Crystal record: SrLa2SnO6 (R32)

SrLa2SnO6 was modelled from SrSc2ZrO6 (R32; itself made from LaAlO3 by substitution) by replacing Zr by Sn, then replacing Sc by La.

Method
VASP relaxed the cell in PBE, with PBE PAW potentials (O, Sr_sv, Sn_d, La), a 520 eV cutoff, Gaussian smearing of 0.02 eV. That geometry also served for LAK (VASP). A copy was also relaxed with the machine-learned potential MACE-MPA-0.

Computing times, on virtual CPUs of a shared server
Method | k-points | One run
PBE (VASP) | 5×5×5 | 4.3 min on 1 CPU
LAK (VASP) | 5×5×5 | 10 min on 1 CPU
MACE-MPA-0 | n/a | under 1 s on 1 CPU
One run is the wall time to compute the 10-atom cell from scratch, at fixed geometry with those k-points, plus any analysis of its bands, orbitals and charges, which differs between methods.

A machine-learned potential finds that this structure, once disturbed, distorts and gains at least 165 meV per atom.

Properties
Band gap (eV): PBE gives 1.61, LAK gives 2.07
Formation energy (eV/atom): PBE gives −2.563, MACE-MPA-0 gives −2.712
Volume per atom (Å³): PBE gives 18.21, MACE-MPA-0 gives 18.40
Harmonic-mean electron mass (m_e): PBE gives 0.538

In PBE the gap is nearly direct; the valence edge is mainly O p; the conduction edge is mainly O p and Sn s.

Stability
At 0 K, MACE-MPA-0 finds it unstable, with imaginary vibration at the zone centre (down to 118i cm⁻¹).

Structure
data_SrLa2SnO6
_symmetry_space_group_name_H-M 'R32'
_symmetry_Int_Tables_number 155
_cell_length_a 6.229
_cell_length_b 6.229
_cell_length_c 16.255
_cell_angle_alpha 90
_cell_angle_beta 90
_cell_angle_gamma 120
loop_
_atom_site_label
_atom_site_fract_x
_atom_site_fract_y
_atom_site_fract_z
O1 0 0.3805 0
O2 0 0.6851 0.5
La1 0 0 0.2577
Sr1 0 0 0
Sn1 0 0 0.5

Sr has 3 O at 2.37 Å; La has 6 O at 2.30 to 2.60 Å; Sn has 3 O at 1.96 Å.